Relaxed structures: NbAl3

Shear strain was applied to NbAl3 between [100] and [001]. The strain is the decrease of the right angle between them, in hundredths of a radian. Only the atoms relaxed in the strained cells.

NbAl3 (I4/mmm), relaxed in rev-vdW-DF2 (CP2K):
{"group": "I4/mmm", "cell": {"a": 3.85, "c": 8.651}, "sites": [["Al", "2b", 0, 0, 0.5], ["Al", "4d", 0, 0.5, 0.25], ["Nb", "2a", 0, 0, 0]]}

NbAl3 (I4/mmm), +0.75% shear strain between [100] and [001], relaxed in r2SCAN (our DFT code):
{"group": "C2/m", "cell": {"a": 9.37, "b": 3.834, "c": 3.834, "beta": 113.72}, "sites": [["Al", "2d", 0, 0.5, 0.5], ["Al", "4i", 0.25, 0.5, 0.2497], ["Nb", "2a", 0, 0, 0]]}

NbAl3 (I4/mmm), +0.75% shear strain between [100] and [001], relaxed in PBEsol (VASP):
{"group": "C2/m", "cell": {"a": 9.355, "b": 3.823, "c": 3.823, "beta": 113.69}, "sites": [["Al", "2d", 0, 0.5, 0.5], ["Al", "4i", 0.25, 0.5, 0.2497], ["Nb", "2a", 0, 0, 0]]}

NbAl3 (I4/mmm), +0.75% shear strain between [100] and [001], relaxed in LDA (our DFT code):
{"group": "C2/m", "cell": {"a": 9.29, "b": 3.793, "c": 3.793, "beta": 113.67}, "sites": [["Al", "2d", 0, 0.5, 0.5], ["Al", "4i", 0.25, 0.5, 0.2497], ["Nb", "2a", 0, 0, 0]]}

NbAl3 (I4/mmm), +0.75% shear strain between [100] and [001], relaxed in HSE06 (our DFT code):
{"group": "C2/m", "cell": {"a": 9.374, "b": 3.828, "c": 3.828, "beta": 113.67}, "sites": [["Al", "2d", 0, 0.5, 0.5], ["Al", "4i", 0.25, 0.5, 0.2496], ["Nb", "2a", 0, 0, 0]]}

NbAl3 (I4/mmm), +0.75% shear strain between [100] and [001], relaxed in HISS (our DFT code):
{"group": "C2/m", "cell": {"a": 9.343, "b": 3.819, "c": 3.819, "beta": 113.69}, "sites": [["Al", "2d", 0, 0.5, 0.5], ["Al", "4i", 0.25, 0.5, 0.2496], ["Nb", "2a", 0, 0, 0]]}

NbAl3 (I4/mmm), +0.75% shear strain between [100] and [001], relaxed in rev-vdW-DF2 (CP2K):
{"group": "C2/m", "cell": {"a": 9.443, "b": 3.85, "c": 3.85, "beta": 113.63}, "sites": [["Al", "2d", 0, 0.5, 0.5], ["Al", "4i", 0.25, 0.5, 0.2497], ["Nb", "2a", 0, 0, 0]]}

NbAl3 (I4/mmm), +1.5% shear strain between [100] and [001], relaxed in r2SCAN (our DFT code):
{"group": "C2/m", "cell": {"a": 9.344, "b": 3.834, "c": 3.834, "beta": 113.36}, "sites": [["Al", "2d", 0, 0.5, 0.5], ["Al", "4i", 0.25, 0.5, 0.2494], ["Nb", "2a", 0, 0, 0]]}

NbAl3 (I4/mmm), +1.5% shear strain between [100] and [001], relaxed in PBEsol (VASP):
{"group": "C2/m", "cell": {"a": 9.329, "b": 3.823, "c": 3.823, "beta": 113.33}, "sites": [["Al", "2d", 0, 0.5, 0.5], ["Al", "4i", 0.25, 0.5, 0.2494], ["Nb", "2a", 0, 0, 0]]}

NbAl3 (I4/mmm), +1.5% shear strain between [100] and [001], relaxed in LDA (our DFT code):
{"group": "C2/m", "cell": {"a": 9.264, "b": 3.793, "c": 3.793, "beta": 113.31}, "sites": [["Al", "2d", 0, 0.5, 0.5], ["Al", "4i", 0.25, 0.5, 0.2494], ["Nb", "2a", 0, 0, 0]]}

NbAl3 (I4/mmm), +1.5% shear strain between [100] and [001], relaxed in HSE06 (our DFT code):
{"group": "C2/m", "cell": {"a": 9.348, "b": 3.828, "c": 3.828, "beta": 113.31}, "sites": [["Al", "2d", 0, 0.5, 0.5], ["Al", "4i", 0.25, 0.5, 0.2492], ["Nb", "2a", 0, 0, 0]]}

NbAl3 (I4/mmm), +1.5% shear strain between [100] and [001], relaxed in HISS (our DFT code):
{"group": "C2/m", "cell": {"a": 9.317, "b": 3.819, "c": 3.819, "beta": 113.33}, "sites": [["Al", "2d", 0, 0.5, 0.5], ["Al", "4i", 0.25, 0.5, 0.2492], ["Nb", "2a", 0, 0, 0]]}

NbAl3 (I4/mmm), +1.5% shear strain between [100] and [001], relaxed in rev-vdW-DF2 (CP2K):
{"group": "C2/m", "cell": {"a": 9.417, "b": 3.85, "c": 3.85, "beta": 113.27}, "sites": [["Al", "2d", 0, 0.5, 0.5], ["Al", "4i", 0.25, 0.5, 0.2493], ["Nb", "2a", 0, 0, 0]]}

NbAl3 (I4/mmm), +2.25% shear strain between [100] and [001], relaxed in r2SCAN (our DFT code):
{"group": "C2/m", "cell": {"a": 9.318, "b": 3.834, "c": 3.834, "beta": 113.0}, "sites": [["Al", "2d", 0, 0.5, 0.5], ["Al", "4i", 0.25, 0.5, 0.249], ["Nb", "2a", 0, 0, 0]]}

NbAl3 (I4/mmm), +2.25% shear strain between [100] and [001], relaxed in PBEsol (VASP):
{"group": "C2/m", "cell": {"a": 9.303, "b": 3.823, "c": 3.823, "beta": 112.97}, "sites": [["Al", "2d", 0, 0.5, 0.5], ["Al", "4i", 0.25, 0.5, 0.249], ["Nb", "2a", 0, 0, 0]]}

NbAl3 (I4/mmm), +2.25% shear strain between [100] and [001], relaxed in LDA (our DFT code):
{"group": "C2/m", "cell": {"a": 9.238, "b": 3.793, "c": 3.793, "beta": 112.95}, "sites": [["Al", "2d", 0, 0.5, 0.5], ["Al", "4i", 0.25, 0.5, 0.249], ["Nb", "2a", 0, 0, 0]]}

NbAl3 (I4/mmm), +2.25% shear strain between [100] and [001], relaxed in HSE06 (our DFT code):
{"group": "C2/m", "cell": {"a": 9.322, "b": 3.828, "c": 3.828, "beta": 112.95}, "sites": [["Al", "2d", 0, 0.5, 0.5], ["Al", "4i", 0.25, 0.5, 0.2488], ["Nb", "2a", 0, 0, 0]]}

NbAl3 (I4/mmm), +2.25% shear strain between [100] and [001], relaxed in HISS (our DFT code):
{"group": "C2/m", "cell": {"a": 9.291, "b": 3.819, "c": 3.819, "beta": 112.97}, "sites": [["Al", "2d", 0, 0.5, 0.5], ["Al", "4i", 0.25, 0.5, 0.2488], ["Nb", "2a", 0, 0, 0]]}

NbAl3 (I4/mmm), +2.25% shear strain between [100] and [001], relaxed in rev-vdW-DF2 (CP2K):
{"group": "C2/m", "cell": {"a": 9.39, "b": 3.85, "c": 3.85, "beta": 112.91}, "sites": [["Al", "2d", 0, 0.5, 0.5], ["Al", "4i", 0.25, 0.5, 0.249], ["Nb", "2a", 0, 0, 0]]}
